Crystal record: NaLi2Sb (P63mc)

This crystal was modelled from Na3Sb (P63/mmc) by replacing 66.7% of the Na by Li in an ordered pattern.

How was it computed?
GPAW relaxed the cell in PBEsol, with GPAW's PBE PAW data sets, plane waves to 550 eV, Gaussian smearing of 0.02 eV. That geometry also served for G0W0@PBE (VASP). A copy was also relaxed with the machine-learned potential MACE-MPA-0+D3(BJ).

Computing times, on virtual CPUs of a shared Intel Xeon server
Method | k-points | One run
PBEsol (GPAW) | 6×6×3 | 47 s on 2 CPUs
r2SCAN (GPAW) | 6×6×3 | 2.4 min on 2 CPUs
B3LYP (VASP) | 3×3×2 | not given
G0W0@PBE (VASP) | 3×3×1 | not given
MACE-MPA-0+D3(BJ) | n/a | under 1 s on 1 CPU
One run is the wall time to compute the 8-atom cell from scratch, at fixed geometry with those k-points, plus any analysis of its bands, orbitals and charges, which differs between methods.

The G0W0@PBE gap is rough, as its k-mesh is coarse.

Where are the atoms?
Hexagonal, P63mc (No. 186), with a = 4.806 Å, c = 9.022 Å
Na 2b (2/3, 1/3, 0.419)
Li 2a (0, 0, 0.235), 2b (2/3, 1/3, 0.094)
Sb 2b (1/3, 2/3, 0.252)

What does the calculation predict?
Band gap (eV): PBEsol gives 0.80, G0W0@PBE gives 1.42
Formation energy (eV/atom): PBEsol gives −0.542, MACE-MPA-0+D3(BJ) gives −0.554
Volume per atom (Å³): PBEsol gives 22.56, MACE-MPA-0+D3(BJ) gives 21.49
Bulk modulus (GPa): PBEsol gives 26, MACE-MPA-0+D3(BJ) gives 32
Harmonic-mean electron mass (m_e): PBEsol gives 0.342
Harmonic-mean hole mass (m_e): PBEsol gives 0.38

In PBEsol the gap is indirect; the valence edge is mainly Sb p; the conduction edge is mainly Li p and Na p. The hybrid B3LYP in the program VASP disagrees on the band gap, giving 2.07 eV.

What is known of its stability?
At 0 K, PBEsol finds no imaginary vibration at the zone centre. Its PBEsol energy of mixing from Na3Sb and Li3Sb in the P63/mmc structure is +25 meV/atom.